Relaxed structures: TaWO4

The outermost plane of Ta on both faces of a (100) film of TaWO4 was replaced by Nb, Mo or Ru. The film has 36 atoms in its cell. They relaxed, at the in-plane lattice that an earlier step gave it.

A (100) film of TaWO4, about 8 Å thick ({001} on the underlying tetragonal axes), relaxed in PBEsol:
36
Lattice="9.9206 0 0 0 4.9567 0 0 0 19.9052" pbc="T T F"
O 0.146 1.089 6.332
O 2.369 3.861 6.448
O 7.31 3.844 6.457
O 5.094 1.12 6.601
Ta 8.679 2.482 6.68
W 3.769 2.514 6.803
Ta 1.242 0.03 7.515
W 6.205 4.937 7.618
O 7.601 1.365 7.84
O 2.59 1.392 7.886
O 4.858 3.573 7.948
O 9.798 3.576 7.853
O 0.236 1 9.172
O 5.222 0.975 9.186
W 3.737 2.461 9.218
O 2.243 3.963 9.19
O 7.196 3.966 9.21
Ta 8.675 2.461 9.273
Ta 1.246 4.939 10.632
O 2.725 1.488 10.695
O 7.677 1.485 10.715
O 4.699 3.454 10.719
O 9.685 3.478 10.733
W 6.184 4.939 10.687
O 5.062 1.095 11.957
O 7.33 3.87 12.02
O 0.122 1.097 12.053
O 2.319 3.844 12.065
W 3.716 2.459 12.287
Ta 8.678 2.508 12.39
W 6.152 0.036 13.102
Ta 1.242 0.004 13.225
O 4.827 3.598 13.304
O 2.611 1.366 13.449
O 7.552 1.383 13.457
O 9.775 3.568 13.573

A (100) film of TaWO4, about 8 Å thick ({001} on the underlying tetragonal axes), relaxed in r2SCAN:
36
Lattice="9.9206 0 0 0 4.9567 0 0 0 19.9052" pbc="T T F"
O 0.147 1.083 6.319
O 7.311 3.849 6.438
O 2.363 3.867 6.415
O 5.107 1.117 6.569
Ta 8.679 2.485 6.667
W 3.783 2.519 6.801
Ta 1.249 0.023 7.487
W 6.207 4.944 7.599
O 7.605 1.371 7.825
O 9.809 3.579 7.833
O 2.582 1.383 7.855
O 4.877 3.564 7.943
O 0.239 0.995 9.171
O 5.232 0.958 9.188
W 3.739 2.452 9.198
O 2.222 3.979 9.191
O 7.204 3.967 9.216
Ta 8.673 2.473 9.266
Ta 1.247 4.951 10.639
O 2.717 1.489 10.69
O 7.698 1.501 10.714
O 4.688 3.437 10.717
O 9.681 3.473 10.735
W 6.182 4.931 10.707
O 5.043 1.086 11.963
O 0.111 1.101 12.073
O 2.315 3.849 12.081
O 7.338 3.862 12.051
W 3.714 2.466 12.307
Ta 8.671 2.501 12.418
W 6.138 0.041 13.104
Ta 1.242 0.007 13.238
O 4.814 3.595 13.337
O 2.609 1.37 13.467
O 7.558 1.389 13.49
O 9.773 3.561 13.587

A (100) film of TaWO4, about 8 Å thick ({001} on the underlying tetragonal axes), with Nb for the outermost Ta, relaxed in PBEsol:
36
Lattice="9.9206 0 0 0 4.9567 0 0 0 20.2764" pbc="T T F"
O 0.149 1.015 6.499
O 2.386 3.859 6.638
Nb 8.621 2.505 6.798
O 7.305 3.835 6.824
O 5.101 1.207 6.918
W 3.776 2.5 7.028
Ta 1.207 0.004 7.681
O 2.591 1.394 8.044
O 9.85 3.498 8.024
W 6.204 0.02 8.084
O 7.631 1.354 8.055
O 4.776 3.677 8.093
O 0.251 0.921 9.326
Ta 8.738 2.424 9.407
O 2.193 3.945 9.426
O 7.333 3.876 9.418
O 5.121 1.127 9.494
W 3.661 2.491 9.545
W 6.26 0.013 10.731
O 4.8 3.606 10.782
O 2.588 1.398 10.859
O 7.727 1.466 10.851
Ta 1.183 4.902 10.869
O 9.669 3.399 10.951
O 5.145 1.198 12.183
W 3.716 2.499 12.192
O 2.289 3.832 12.221
O 7.33 3.873 12.233
O 0.07 1.02 12.252
Ta 8.713 2.483 12.595
W 6.145 0.022 13.248
O 4.82 3.685 13.358
Nb 1.3 0.026 13.479
O 2.615 1.357 13.452
O 7.535 1.381 13.638
O 9.771 3.494 13.777

A (100) film of TaWO4, about 8 Å thick ({001} on the underlying tetragonal axes), with Nb for the outermost Ta, relaxed in r2SCAN:
36
Lattice="9.9206 0 0 0 4.9567 0 0 0 20.2764" pbc="T T F"
O 0.152 0.991 6.488
O 2.389 3.862 6.618
Nb 8.616 2.519 6.773
O 7.316 3.837 6.781
O 5.117 1.24 6.9
W 3.791 2.504 7.019
Ta 1.22 4.953 7.661
O 7.649 1.344 8.041
O 2.589 1.394 8.013
O 9.87 3.484 8.007
O 4.792 3.711 8.037
W 6.212 0.034 8.125
O 0.252 0.905 9.324
Ta 8.754 2.412 9.397
O 7.362 3.855 9.423
O 2.172 3.953 9.434
O 5.106 1.133 9.511
W 3.646 2.478 9.581
W 6.275 0 10.696
O 7.748 1.475 10.843
O 4.814 3.611 10.765
O 2.558 1.376 10.853
Ta 1.167 4.891 10.88
O 9.668 3.384 10.952
O 5.129 1.233 12.239
W 3.709 2.512 12.151
O 2.272 3.822 12.236
O 0.05 1.006 12.269
O 7.331 3.872 12.263
Ta 8.701 2.475 12.615
W 6.13 0.026 13.258
O 4.804 3.719 13.376
Nb 1.304 0.04 13.503
O 2.604 1.359 13.495
O 7.532 1.384 13.658
O 9.769 3.469 13.789

A (100) film of TaWO4, about 8 Å thick ({001} on the underlying tetragonal axes), with Mo for the outermost Ta, relaxed in PBEsol:
36
Lattice="9.9206 0 0 0 4.9567 0 0 0 20.2764" pbc="T T F"
O 0.133 1.046 6.618
O 2.377 3.843 6.624
O 5.084 1.159 6.72
O 7.299 3.851 6.799
Mo 8.644 2.46 6.865
W 3.748 2.513 7.012
Ta 1.217 4.943 7.736
W 6.21 0.028 7.8
O 9.813 3.534 8.04
O 2.605 1.378 8.062
O 7.569 1.372 8.071
O 4.825 3.619 8.115
O 0.258 0.953 9.378
O 5.215 1.016 9.411
W 3.719 2.494 9.423
Ta 8.689 2.453 9.377
O 2.233 3.964 9.42
O 7.179 3.985 9.391
W 6.202 0.016 10.853
O 2.742 1.506 10.885
O 7.688 1.486 10.857
O 9.663 3.431 10.899
O 4.705 3.495 10.865
Ta 1.232 4.931 10.9
O 0.108 1.056 12.236
O 5.095 1.14 12.161
O 2.352 3.851 12.205
O 7.316 3.856 12.214
W 3.71 2.507 12.476
Ta 8.704 2.465 12.541
W 6.173 0.034 13.265
Mo 1.277 4.938 13.411
O 2.622 1.372 13.477
O 4.837 3.637 13.556
O 7.543 1.365 13.652
O 9.787 3.524 13.658

A (100) film of TaWO4, about 8 Å thick ({001} on the underlying tetragonal axes), with Mo for the outermost Ta, relaxed in r2SCAN:
36
Lattice="9.9206 0 0 0 4.9567 0 0 0 20.2764" pbc="T T F"
O 0.149 1.023 6.592
O 2.369 3.843 6.616
O 5.081 1.155 6.686
Mo 8.639 2.467 6.85
O 7.283 3.879 6.775
W 3.738 2.512 7.018
Ta 1.204 4.944 7.73
W 6.202 0.039 7.78
O 2.598 1.362 8.049
O 9.822 3.535 8.034
O 7.551 1.384 8.053
O 4.826 3.621 8.099
O 0.262 0.943 9.381
O 5.22 1.002 9.419
W 3.716 2.491 9.41
Ta 8.679 2.456 9.355
O 2.229 3.965 9.436
O 7.177 3.99 9.393
O 7.691 1.487 10.841
W 6.205 0.013 10.866
O 2.744 1.512 10.884
O 9.658 3.421 10.896
O 4.7 3.48 10.858
Ta 1.242 4.934 10.921
O 0.099 1.057 12.243
O 5.095 1.142 12.177
O 7.323 3.84 12.227
O 2.369 3.863 12.224
W 3.718 2.517 12.496
Ta 8.717 2.466 12.546
W 6.182 0.033 13.259
Mo 1.281 4.945 13.426
O 2.637 1.401 13.501
O 4.84 3.633 13.59
O 7.551 1.364 13.66
O 9.772 3.501 13.685

A (100) film of TaWO4, about 8 Å thick ({001} on the underlying tetragonal axes), with Ru for the outermost Ta, spin-polarized, relaxed in PBEsol:
36
Lattice="9.9206 0 0 0 4.9567 0 0 0 20.2764" pbc="T T F"
O 2.4 3.811 6.57
O 0.165 1.069 6.701
O 5.101 1.163 6.696
Ru 8.671 2.475 6.843
O 7.266 3.875 6.809
W 3.727 2.485 7.031
Ta 1.213 4.9 7.706
W 6.256 0.043 7.77
O 2.642 1.329 8.063
O 7.577 1.331 8.13
O 9.816 3.56 8.117
O 4.802 3.664 8.081
O 0.268 0.974 9.403
O 5.215 1.033 9.428
Ta 8.724 2.417 9.35
W 3.733 2.505 9.428
O 2.223 3.986 9.443
O 7.144 3.991 9.414
W 6.187 0.026 10.849
O 7.698 1.507 10.833
O 4.705 3.512 10.848
O 2.776 1.513 10.862
O 9.652 3.453 10.873
Ta 1.197 4.895 10.926
O 2.343 3.809 12.146
O 0.105 1.081 12.159
O 5.118 1.186 12.196
O 7.279 3.807 12.213
W 3.665 2.521 12.506
Ta 8.708 2.422 12.57
W 6.194 0.007 13.246
Ru 1.249 4.954 13.433
O 2.654 1.397 13.467
O 9.755 3.547 13.576
O 4.82 3.641 13.581
O 7.521 1.332 13.706

A (100) film of TaWO4, about 8 Å thick ({001} on the underlying tetragonal axes), with Ru for the outermost Ta, spin-polarized, relaxed in r2SCAN:
36
Lattice="9.9206 0 0 0 4.9567 0 0 0 20.2764" pbc="T T F"
O 2.387 3.81 6.559
O 0.19 1.019 6.655
O 5.095 1.167 6.69
Ru 8.673 2.47 6.778
O 7.247 3.917 6.766
W 3.718 2.483 7.044
Ta 1.214 4.894 7.703
W 6.252 0.04 7.761
O 2.631 1.31 8.058
O 7.567 1.37 8.092
O 9.841 3.556 8.123
O 4.803 3.661 8.073
Ta 8.731 2.406 9.319
O 0.264 0.976 9.407
O 5.214 1.028 9.436
W 3.728 2.503 9.423
O 7.161 4.004 9.412
O 2.217 3.997 9.47
O 7.704 1.519 10.807
O 4.706 3.507 10.841
W 6.193 0.024 10.853
O 2.76 1.526 10.864
O 9.657 3.454 10.869
Ta 1.19 4.885 10.957
O 0.08 1.078 12.154
O 5.118 1.182 12.203
O 2.353 3.849 12.185
O 7.289 3.789 12.218
W 3.669 2.518 12.515
Ta 8.706 2.415 12.573
W 6.202 0.004 13.232
O 2.674 1.438 13.51
Ru 1.248 4.948 13.498
O 9.731 3.497 13.621
O 4.826 3.646 13.586
O 7.533 1.331 13.717
